Relaxed structures: SiGe

The amount of In in SiGe was varied, by putting it in place of one Si atom in cells of 54, 32 and 16 atoms. In each cell the atoms and the lattice relaxed.

In substituting for Si in SiGe (F-43m), 3.7% In, relaxed in PBEsol:
{"group": "F-43m", "cell": {"a": 16.679}, "sites": [["Ge", "4c", 0.25, 0.25, 0.25], ["Ge", "16e", 0.0833, 0.0833, 0.5833], ["Ge", "16e", 0.0881, 0.0881, 0.9119], ["Ge", "24g", 0.083, 0.25, 0.75], ["Ge", "48h", 0.0832, 0.0832, 0.2497], ["In", "4a", 0, 0, 0], ["Si", "16e", 0.1666, 0.1666, 0.3334], ["Si", "16e", 0.1667, 0.1667, 0.6667], ["Si", "24f", 0, 0, 0.3333], ["Si", "48h", 0.0005, 0.1674, 0.8326]]}

In substituting for Si in SiGe (F-43m), 6.25% In, relaxed in PBEsol:
{"group": "I-43m", "cell": {"a": 11.142}, "sites": [["Ge", "8c", 0.1327, 0.1327, 0.1327], ["Ge", "24g", 0.1233, 0.1233, 0.6255], ["In", "2a", 0, 0, 0], ["Si", "6b", 0, 0, 0.5], ["Si", "24g", 0.0013, 0.2521, 0.2521]]}

In substituting for Si in SiGe (F-43m), 12.5% In, relaxed in PBEsol:
{"group": "F-43m", "cell": {"a": 11.214}, "sites": [["Ge", "16e", 0.1248, 0.1248, 0.3752], ["Ge", "16e", 0.1305, 0.1305, 0.8695], ["In", "4a", 0, 0, 0], ["Si", "4b", 0, 0, 0.5], ["Si", "24g", 0.001, 0.25, 0.75]]}
